Computed properties of RuPdSi4 (P4/mmm)

This crystal was built from RuCoSi4 (P4/mmm; itself made from CoSi2 by substitution) by replacing Co by Pd.

We optimised the atoms and lattice with plane-wave PBE in Quantum ESPRESSO, keeping the symmetry. For comparison we relaxed it with the machine-learned potential PET-OMat-S and AM05 (VASP).

Computing times, on virtual CPUs of a shared server
Method | k-points | One run
PBE (Quantum ESPRESSO) | 9×9×6 | 3.1 min on 2 CPUs
AM05 (VASP) | 9×9×6 | not given
PET-OMat-S | n/a | under 1 s on 1 CPU
One run is the wall time to compute the 6-atom cell from scratch, at fixed geometry with those k-points, plus any analysis of its bands, orbitals and charges, which differs between methods.

The density of states is a broadened average over interpolated bands, and can be 20% or more from the value at the Fermi level itself.

The crystal is tetragonal (P4/mmm). Its primitive cell in JSON:
{"lattice_angstrom": [[4.0466, 0.0, 0.0], [0.0, 4.0466, 0.0], [0.0, 0.0, 5.7576]], "species": ["Si", "Si", "Si", "Si", "Pd", "Ru"], "fractional": [[0.5, 0.0, 0.7402], [0.5, 0.0, 0.2598], [0.0, 0.5, 0.2598], [0.0, 0.5, 0.7402], [0.0, 0.0, 0.0], [0.5, 0.5, 0.5]]}

Method | Formation energy (eV/atom) | Volume per atom (Å³) | Bulk modulus (GPa) | Density of states at E_F (states/eV per atom)
PBE | −0.270 | 15.71 | n/a | 0.36
PET-OMat-S | −0.290 | 15.65 | 147 | n/a
AM05 | −0.367 | 15.19 | n/a | 0.36

It has no band gap in PBE, and the states at the Fermi level are mainly Si p and Ru d.

At 0 K, PET-OMat-S finds a vibration that is very soft or unstable.